Crystal record: Co3CuNi4 (P4/mmm)

Co3CuNi4 was built from Co3CuAl4 (P4/mmm) by replacing Al by Ni.

How was it computed?
The geometry is from PBEsol (VASP, 500 eV cutoff) under symmetry constraints. Single-point runs followed with mBEEF (VASP). Values from the machine-learned potential SevenNet-0 and r2SCAN (GPAW) follow a separate relaxation.

Computing times, on virtual CPUs of a shared AMD EPYC server
Method | k-points | One run
PBEsol (VASP) | 13×13×3 | not given
mBEEF (VASP) | 13×13×3 | not given
r2SCAN (GPAW) | 13×13×3 | 9.9 min on 8 CPUs
SevenNet-0 | n/a | under 1 s on 1 CPU
PBEsol+DMFT (w2dynamics) | 14×14×2 | not given
One run is the wall time to compute the 8-atom cell from scratch, at fixed geometry with those k-points, plus any analysis of its bands, orbitals and charges, which differs between methods. DMFT's k-points and times are for primitive cells, which can have fewer atoms, and one run covers its bands and all the iterations of its loop.

The cell's proportions changed by 39% as it relaxed. mBEEF is a meta-GGA that was fitted to molecules, solids and adsorption together. The density of states is a broadened average over interpolated bands, and can be 20% or more from the value at the Fermi level itself. The spins were started parallel, and another order may lie lower.

Where are the atoms?
The crystal is tetragonal, P4/mmm (No. 123), with a = 2.443 Å, c = 14.051 Å. Its sites are Ni 2h (1/2, 1/2, 0.1244), 2h (1/2, 1/2, 0.3706); Co 1a (0, 0, 0), 2g (0, 0, 0.2502); Cu 1b (0, 0, 1/2).

What does the calculation predict?
Property | PBEsol | SevenNet-0 | mBEEF | r2SCAN
Formation energy (eV/atom) | 0.007 | 0.070 | n/a | −0.002
Spin moment per atom (μB) | 0.91 | n/a | 0.99 | 1.02
Volume per atom (Å³) | 10.48 | 11.17 | n/a | 10.75
Bulk modulus (GPa) | n/a | 194 | n/a | n/a
Density of states at E_F (states/eV per atom) | 1.00 | n/a | 0.72 | 0.76

It has no band gap in PBEsol, and the states at the Fermi level are mainly Co d and Ni d. The force field EAM has no result, as it relaxes the parent to another structure. Dynamical mean-field theory (PBEsol+DMFT in w2dynamics; U = 7.3 eV and J = 0.88 eV on Co d; U = 8.5 eV and J = 0.93 eV on Ni d) describes the paramagnet at 600 K. Such results depend on U and J. The paramagnet is a metal whose quasiparticles are damped, so its mass enhancement is rough. It has a mass enhancement of 2.4 and unscreened d moments of up to 1.0 μB.

What is known of its stability?
At 0 K, SevenNet-0 finds no imaginary vibration at the zone centre.